B2Al3P5 (R3m)

This crystal was derived from Ga2Al3P5 (R3m; itself made from AlP by substitution) by replacing Ga by B.

VASP relaxed the cell in r2SCAN, with PBE PAW potentials (B, Al, P), a 520 eV cutoff, Gaussian smearing of 0.02 eV. That geometry also served for mBJ (VASP). A copy was also relaxed with PBEsol (VASP) and the machine-learned potential PET-OMat-S.

Computing times, on virtual CPUs of a shared Intel Xeon server
Method | k-points | One run
r2SCAN (VASP) | 8×8×8 | 2.5 min on 2 CPUs
PBEsol (VASP) | 8×8×8 | 2.4 min on 1 CPU
mBJ (VASP) | 8×8×8 | 24 min on 1 CPU
PET-OMat-S | n/a | under 1 s on 1 CPU
One run is the wall time to compute the 10-atom cell from scratch, at fixed geometry with those k-points, plus any analysis of its bands, orbitals and charges, which differs between methods.

The formation energy's elemental references include orthorhombic P.

data_B2Al3P5
_symmetry_space_group_name_H-M 'R3m'
_symmetry_Int_Tables_number 160
_cell_length_a 3.603
_cell_length_b 3.603
_cell_length_c 45.226
_cell_angle_alpha 90
_cell_angle_beta 90
_cell_angle_gamma 120
loop_
_atom_site_label
_atom_site_fract_x
_atom_site_fract_y
_atom_site_fract_z
Al1 0 0 0.3968
Al2 0 0 0.8026
Al3 0 0 0.5997
P1 0 0 0.3444
P2 0 0 0.7508
P3 0 0 0.1567
P4 0 0 0.5473
P5 0 0 0.9538
B1 0 0 0.9974
B2 0 0 0.2003

Al has 4 P at 2.28 to 2.37 Å; B has 4 P at 1.97 to 2.17 Å.

At 0 K, PET-OMat-S finds no imaginary vibration in a supercell of 40 atoms.

Property | r2SCAN | mBJ | PBEsol | PET-OMat-S
Band gap (eV) | 1.22 | 1.71 | 0.68 | n/a
Formation energy (eV/atom) | −0.356 | n/a | −0.240 | −0.274
Volume per atom (Å³) | 16.95 | n/a | 16.80 | 17.15
Bulk modulus (GPa) | n/a | n/a | n/a | 100
Harmonic-mean electron mass (m_e) | 0.381 | n/a | 0.349 | n/a
Harmonic-mean hole mass (m_e) | 0.35 | 0.41 | 0.35 | n/a

In r2SCAN the gap is indirect; the valence edge is mainly P p; the conduction edge is mainly P s, B p and Al p.